Relaxed structures: WAl

In WAl, every W atom was replaced by Ti, Nb or Mo. Each began in the structure of WAl, and the atoms and the lattice relaxed within its symmetry.

WAl (Fd-3m), relaxed in vdW-DF2 (VASP):
{"group": "Fd-3m", "origin": 2, "cell": {"a": 6.351}, "sites": [["Al", "8b", 0.125, 0.125, 0.625], ["W", "8a", 0.125, 0.125, 0.125]]}

WAl (Fd-3m), relaxed in LDA (GPAW):
{"group": "Fd-3m", "origin": 2, "cell": {"a": 6.159}, "sites": [["Al", "8b", 0.125, 0.125, 0.625], ["W", "8a", 0.125, 0.125, 0.125]]}

WAl (Fd-3m), relaxed in HSE06 (VASP):
{"group": "Fd-3m", "origin": 2, "cell": {"a": 6.206}, "sites": [["Al", "8b", 0.125, 0.125, 0.625], ["W", "8a", 0.125, 0.125, 0.125]]}

TiAl (Fd-3m), spin-polarized, unstable to distortion according to a learned potential, relaxed in r2SCAN (VASP):
{"group": "Fd-3m", "origin": 2, "cell": {"a": 6.395}, "sites": [["Al", "8b", 0.125, 0.125, 0.625], ["Ti", "8a", 0.125, 0.125, 0.125]]}

TiAl (Fd-3m), spin-polarized, unstable to distortion according to a learned potential, relaxed in PBEsol (VASP):
{"group": "Fd-3m", "origin": 2, "cell": {"a": 6.347}, "sites": [["Al", "8b", 0.125, 0.125, 0.625], ["Ti", "8a", 0.125, 0.125, 0.125]]}

TiAl (Fd-3m), spin-polarized, unstable to distortion according to a learned potential, relaxed in vdW-DF2 (VASP):
{"group": "Fd-3m", "origin": 2, "cell": {"a": 6.466}, "sites": [["Al", "8b", 0.125, 0.125, 0.625], ["Ti", "8a", 0.125, 0.125, 0.125]]}

TiAl (Fd-3m), spin-polarized, unstable to distortion according to a learned potential, relaxed in LDA (GPAW) (doubtful):
{"group": "Fd-3m", "origin": 2, "cell": {"a": 6.254}, "sites": [["Al", "8b", 0.125, 0.125, 0.625], ["Ti", "8a", 0.125, 0.125, 0.125]]}

NbAl (Fd-3m), unstable to distortion according to a learned potential, relaxed in r2SCAN (VASP):
{"group": "Fd-3m", "origin": 2, "cell": {"a": 6.431}, "sites": [["Al", "8b", 0.125, 0.125, 0.625], ["Nb", "8a", 0.125, 0.125, 0.125]]}

NbAl (Fd-3m), unstable to distortion according to a learned potential, relaxed in PBEsol (VASP):
{"group": "Fd-3m", "origin": 2, "cell": {"a": 6.396}, "sites": [["Al", "8b", 0.125, 0.125, 0.625], ["Nb", "8a", 0.125, 0.125, 0.125]]}

NbAl (Fd-3m), unstable to distortion according to a learned potential, relaxed in vdW-DF2 (VASP):
{"group": "Fd-3m", "origin": 2, "cell": {"a": 6.554}, "sites": [["Al", "8b", 0.125, 0.125, 0.625], ["Nb", "8a", 0.125, 0.125, 0.125]]}

NbAl (Fd-3m), unstable to distortion according to a learned potential, relaxed in LDA (GPAW):
{"group": "Fd-3m", "origin": 2, "cell": {"a": 6.347}, "sites": [["Al", "8b", 0.125, 0.125, 0.625], ["Nb", "8a", 0.125, 0.125, 0.125]]}

MoAl (Fd-3m), relaxed in vdW-DF2 (VASP):
{"group": "Fd-3m", "origin": 2, "cell": {"a": 6.324}, "sites": [["Al", "8b", 0.125, 0.125, 0.625], ["Mo", "8a", 0.125, 0.125, 0.125]]}

MoAl (Fd-3m), relaxed in LDA (GPAW):
{"group": "Fd-3m", "origin": 2, "cell": {"a": 6.131}, "sites": [["Al", "8b", 0.125, 0.125, 0.625], ["Mo", "8a", 0.125, 0.125, 0.125]]}

NbAl (Fd-3m), held on the lattice of WAl, relaxed in r2SCAN (VASP):
{"group": "Fd-3m", "origin": 2, "cell": {"a": 6.221}, "sites": [["Al", "8b", 0.125, 0.125, 0.625], ["Nb", "8a", 0.125, 0.125, 0.125]]}

NbAl (Fd-3m), held on the lattice of WAl, relaxed in PBEsol (VASP):
{"group": "Fd-3m", "origin": 2, "cell": {"a": 6.206}, "sites": [["Al", "8b", 0.125, 0.125, 0.625], ["Nb", "8a", 0.125, 0.125, 0.125]]}

NbAl (Fd-3m), held on the lattice of WAl, relaxed in vdW-DF2 (VASP):
{"group": "Fd-3m", "origin": 2, "cell": {"a": 6.351}, "sites": [["Al", "8b", 0.125, 0.125, 0.625], ["Nb", "8a", 0.125, 0.125, 0.125]]}

NbAl (Fd-3m), held on the lattice of WAl, relaxed in LDA (GPAW):
{"group": "Fd-3m", "origin": 2, "cell": {"a": 6.159}, "sites": [["Al", "8b", 0.125, 0.125, 0.625], ["Nb", "8a", 0.125, 0.125, 0.125]]}
